Relaxed structures: C

Sheets with different numbers of (0001) layers were taken from layered C, stacked as in the bulk. Each sheet stands free in vacuum, and its atoms and in-plane lattice relaxed.

A sheet of C (P63/mmc), 1 layer, relaxed in rev-vdW-DF2 (VASP):
2
Lattice="2.4653 0 0 -1.2326 2.135 0 0 0 13" pbc="T T F"
C 0 0 6.5
C 1.233 0.712 6.5

A sheet of C (P63/mmc), 1 layer, relaxed in LDA (GPAW):
2
Lattice="2.4435 0 0 -1.2217 2.1161 0 0 0 13" pbc="T T F"
C 0 0 6.5
C 1.222 0.705 6.5

A sheet of C (P63/mmc), 2 layers, relaxed in rev-vdW-DF2 (VASP):
4
Lattice="2.4655 0 0 -1.2327 2.1351 0 0 0 16.3078" pbc="T T F"
C 0 0 6.482
C 1.233 0.712 6.482
C 0 0 9.826
C 0 1.423 9.826

A sheet of C (P63/mmc), 2 layers, relaxed in LDA (GPAW):
4
Lattice="2.4436 0 0 -1.2218 2.1162 0 0 0 16.3078" pbc="T T F"
C 0 0 6.495
C 1.222 0.705 6.495
C 0 0 9.813
C 0 1.411 9.813

A sheet of C (P63/mmc), 3 layers, relaxed in rev-vdW-DF2 (VASP):
6
Lattice="2.4655 0 0 -1.2327 2.1352 0 0 0 19.6156" pbc="T T F"
C 0 0 6.479
C 1.233 0.712 6.478
C 0 0 9.808
C 0 1.423 9.808
C 0 0 13.137
C 1.233 0.712 13.138

A sheet of C (P63/mmc), 3 layers, relaxed in LDA (GPAW):
6
Lattice="2.4437 0 0 -1.2218 2.1163 0 0 0 19.6156" pbc="T T F"
C 0 0 6.487
C 1.222 0.705 6.487
C 0 0 9.808
C 0 1.411 9.808
C 0 0 13.128
C 1.222 0.705 13.129
